Relaxed structures: InGa3TeSe3

Biaxial strain was applied to InGa3TeSe3 in the (0001) plane. Positive strain is tensile. Indices refer to the conventional cell of the ordered crystal (P3m1). The atoms and the rest of the lattice relaxed, so that the only stress is the imposed one.

InGa3TeSe3 (P3m1), relaxed in PBE+D3(BJ) (GPAW):
{"group": "P3m1", "cell": {"a": 3.913, "c": 16.329}, "sites": [["Ga", "1b", "1/3", "2/3", 0.3383], ["Ga", "1c", "2/3", "1/3", 0.6669], ["Ga", "1c", "2/3", "1/3", 0.8168], ["In", "1b", "1/3", "2/3", 0.178], ["Se", "1b", "1/3", "2/3", 0.598], ["Se", "1c", "2/3", "1/3", 0.0951], ["Se", "1c", "2/3", "1/3", 0.4072], ["Te", "1b", "1/3", "2/3", 0.8997]]}

InGa3TeSe3 (P3m1), relaxed in r2SCAN+rVV10 (our DFT code):
{"group": "P3m1", "cell": {"a": 3.899, "c": 16.536}, "sites": [["Ga", "1b", "1/3", "2/3", 0.3382], ["Ga", "1c", "2/3", "1/3", 0.6676], ["Ga", "1c", "2/3", "1/3", 0.8144], ["In", "1b", "1/3", "2/3", 0.1801], ["Se", "1b", "1/3", "2/3", 0.6012], ["Se", "1c", "2/3", "1/3", 0.0992], ["Se", "1c", "2/3", "1/3", 0.4045], ["Te", "1b", "1/3", "2/3", 0.8948]]}

InGa3TeSe3 (P3m1), -1.5% biaxial strain in the (0001) plane, relaxed in PBE+D3(BJ) (GPAW):
{"group": "P3m1", "cell": {"a": 3.854, "c": 16.468}, "sites": [["Ga", "1b", "1/3", "2/3", 0.3375], ["Ga", "1c", "2/3", "1/3", 0.6678], ["Ga", "1c", "2/3", "1/3", 0.8162], ["In", "1b", "1/3", "2/3", 0.1787], ["Se", "1b", "1/3", "2/3", 0.5977], ["Se", "1c", "2/3", "1/3", 0.0945], ["Se", "1c", "2/3", "1/3", 0.4074], ["Te", "1b", "1/3", "2/3", 0.9002]]}

InGa3TeSe3 (P3m1), -1.5% biaxial strain in the (0001) plane, relaxed in r2SCAN+rVV10 (our DFT code):
{"group": "P3m1", "cell": {"a": 3.84, "c": 16.679}, "sites": [["Ga", "1b", "1/3", "2/3", 0.3375], ["Ga", "1c", "2/3", "1/3", 0.6684], ["Ga", "1c", "2/3", "1/3", 0.8137], ["In", "1b", "1/3", "2/3", 0.1809], ["Se", "1b", "1/3", "2/3", 0.601], ["Se", "1c", "2/3", "1/3", 0.0987], ["Se", "1c", "2/3", "1/3", 0.4048], ["Te", "1b", "1/3", "2/3", 0.8952]]}

InGa3TeSe3 (P3m1), -0.75% biaxial strain in the (0001) plane, relaxed in PBE+D3(BJ) (GPAW):
{"group": "P3m1", "cell": {"a": 3.883, "c": 16.398}, "sites": [["Ga", "1b", "1/3", "2/3", 0.3379], ["Ga", "1c", "2/3", "1/3", 0.6673], ["Ga", "1c", "2/3", "1/3", 0.8165], ["In", "1b", "1/3", "2/3", 0.1783], ["Se", "1b", "1/3", "2/3", 0.5979], ["Se", "1c", "2/3", "1/3", 0.0948], ["Se", "1c", "2/3", "1/3", 0.4073], ["Te", "1b", "1/3", "2/3", 0.9]]}

InGa3TeSe3 (P3m1), -0.75% biaxial strain in the (0001) plane, relaxed in r2SCAN+rVV10 (our DFT code):
{"group": "P3m1", "cell": {"a": 3.869, "c": 16.609}, "sites": [["Ga", "1b", "1/3", "2/3", 0.3378], ["Ga", "1c", "2/3", "1/3", 0.668], ["Ga", "1c", "2/3", "1/3", 0.814], ["In", "1b", "1/3", "2/3", 0.1805], ["Se", "1b", "1/3", "2/3", 0.6011], ["Se", "1c", "2/3", "1/3", 0.099], ["Se", "1c", "2/3", "1/3", 0.4046], ["Te", "1b", "1/3", "2/3", 0.895]]}

InGa3TeSe3 (P3m1), +0.75% biaxial strain in the (0001) plane, relaxed in PBE+D3(BJ) (GPAW):
{"group": "P3m1", "cell": {"a": 3.942, "c": 16.257}, "sites": [["Ga", "1b", "1/3", "2/3", 0.3388], ["Ga", "1c", "2/3", "1/3", 0.6664], ["Ga", "1c", "2/3", "1/3", 0.8171], ["In", "1b", "1/3", "2/3", 0.1776], ["Se", "1b", "1/3", "2/3", 0.5981], ["Se", "1c", "2/3", "1/3", 0.0954], ["Se", "1c", "2/3", "1/3", 0.4071], ["Te", "1b", "1/3", "2/3", 0.8995]]}

InGa3TeSe3 (P3m1), +0.75% biaxial strain in the (0001) plane, relaxed in r2SCAN+rVV10 (our DFT code):
{"group": "P3m1", "cell": {"a": 3.928, "c": 16.463}, "sites": [["Ga", "1b", "1/3", "2/3", 0.3386], ["Ga", "1c", "2/3", "1/3", 0.6672], ["Ga", "1c", "2/3", "1/3", 0.8147], ["In", "1b", "1/3", "2/3", 0.1797], ["Se", "1b", "1/3", "2/3", 0.6014], ["Se", "1c", "2/3", "1/3", 0.0994], ["Se", "1c", "2/3", "1/3", 0.4044], ["Te", "1b", "1/3", "2/3", 0.8947]]}

InGa3TeSe3 (P3m1), +1.5% biaxial strain in the (0001) plane, relaxed in PBE+D3(BJ) (GPAW):
{"group": "P3m1", "cell": {"a": 3.972, "c": 16.182}, "sites": [["Ga", "1b", "1/3", "2/3", 0.3393], ["Ga", "1c", "2/3", "1/3", 0.6658], ["Ga", "1c", "2/3", "1/3", 0.8173], ["In", "1b", "1/3", "2/3", 0.1773], ["Se", "1b", "1/3", "2/3", 0.5982], ["Se", "1c", "2/3", "1/3", 0.0957], ["Se", "1c", "2/3", "1/3", 0.4071], ["Te", "1b", "1/3", "2/3", 0.8992]]}

InGa3TeSe3 (P3m1), +1.5% biaxial strain in the (0001) plane, relaxed in r2SCAN+rVV10 (our DFT code):
{"group": "P3m1", "cell": {"a": 3.957, "c": 16.388}, "sites": [["Ga", "1b", "1/3", "2/3", 0.339], ["Ga", "1c", "2/3", "1/3", 0.6667], ["Ga", "1c", "2/3", "1/3", 0.815], ["In", "1b", "1/3", "2/3", 0.1793], ["Se", "1b", "1/3", "2/3", 0.6015], ["Se", "1c", "2/3", "1/3", 0.0997], ["Se", "1c", "2/3", "1/3", 0.4043], ["Te", "1b", "1/3", "2/3", 0.8945]]}

InGa3TeSe3 (P3m1), +1.5% biaxial strain in the (0001) plane, other dimensions held, relaxed in PBE+D3(BJ) (GPAW):
{"group": "P3m1", "cell": {"a": 3.972, "c": 16.329}, "sites": [["Ga", "1b", "1/3", "2/3", 0.3385], ["Ga", "1c", "2/3", "1/3", 0.6666], ["Ga", "1c", "2/3", "1/3", 0.8169], ["In", "1b", "1/3", "2/3", 0.1777], ["Se", "1b", "1/3", "2/3", 0.5994], ["Se", "1c", "2/3", "1/3", 0.0967], ["Se", "1c", "2/3", "1/3", 0.4059], ["Te", "1b", "1/3", "2/3", 0.8983]]}

InGa3TeSe3 (P3m1), +1.5% biaxial strain in the (0001) plane, other dimensions held, relaxed in r2SCAN+rVV10 (our DFT code):
{"group": "P3m1", "cell": {"a": 3.957, "c": 16.534}, "sites": [["Ga", "1b", "1/3", "2/3", 0.3383], ["Ga", "1c", "2/3", "1/3", 0.6674], ["Ga", "1c", "2/3", "1/3", 0.8145], ["In", "1b", "1/3", "2/3", 0.1798], ["Se", "1b", "1/3", "2/3", 0.6025], ["Se", "1c", "2/3", "1/3", 0.1008], ["Se", "1c", "2/3", "1/3", 0.4032], ["Te", "1b", "1/3", "2/3", 0.8935]]}
